Tetragonal YScSi from first principles

YScSi was modelled from YScSn (P4/nmm) by replacing Sn by Si.

Method
The geometry is from r2SCAN (our DFT code, 500 eV cutoff) under symmetry constraints. Values from the hybrid HSE06 (our DFT code) follow a separate relaxation.

Computing times, on virtual CPUs of a shared AMD EPYC server
Method | k-points | One run
r2SCAN (our DFT code) | 8×8×4 | 28 s on 1 CPU
SCAN (VASP) | 8×8×4 | not given
mBEEF (VASP) | 8×8×4 | not given
HSE06 (our DFT code) | 7×7×3 | 49 s on 2 CPUs
HSEsol (our DFT code) | 7×7×3 | 44 s on 2 CPUs
One run is the wall time to compute the 6-atom cell from scratch, at fixed geometry with those k-points, plus any analysis of its bands, orbitals and charges, which differs between methods.

The plasma energy is the unscreened one, from the bands' slopes on the Fermi surface, which was sampled on a fine grid of its own, and not on the k-mesh. It is not the plasmon's energy, which is shifted by transitions between bands. Among metals that have been measured, Drude fits to optical data mostly come within 10% of such values for simple and noble metals. They are up to about 40% lower for transition metals and their compounds, and lower still for strongly correlated ones. The mean over directions is a root mean square. The resistivity is only the part that phonons cause in a perfect, ordered crystal, by the Boltzmann equation with harmonic phonons and no thermal expansion. In tests, half of 74 compounds measured 1.1 to 2 times r2SCAN's value, or 1.2 to 2.1 times PBEsol's, in part from their defects. A quarter measured more, carbides often several times as much, and a few about a third less than was computed. With a mean free path under about 3 nm a real metal's resistivity begins to saturate. That is left out, and may be why PBEsol puts titanium's and vanadium's about 25% high. Vanadium's is 60% high in r2SCAN, which makes its coupling too strong. The mean over directions is the inverse of the mean conductivity, and is near a polycrystal's value. HSE06 tends to make a metal's bands too wide and its moments too large, so a GGA is often nearer to measurement.

Structure
The crystal is tetragonal, P4/nmm (No. 129, origin choice 1), with a = 4.200 Å, c = 7.776 Å. Its sites are Sc 2a (0, 0, 0); Y 2c (1/2, 0, 0.353); Si 2c (0, 1/2, 0.255).

Stability
At 0 K, r2SCAN finds no imaginary vibration in a supercell of 108 atoms.

Properties
Method | Formation energy (eV/atom) | Volume per atom (Å³) | Resistivity from phonons at 300 K (mean over directions), in μΩ cm | Drude plasma energy (mean over directions), in eV
r2SCAN | −0.738 | 22.86 | 69.3 | 2.34
HSE06 | −0.763 | 22.77 | n/a | n/a

It has no band gap in r2SCAN, and the states at the Fermi level are mainly Y d and Sc d. It has none in HSE06 or HSEsol either.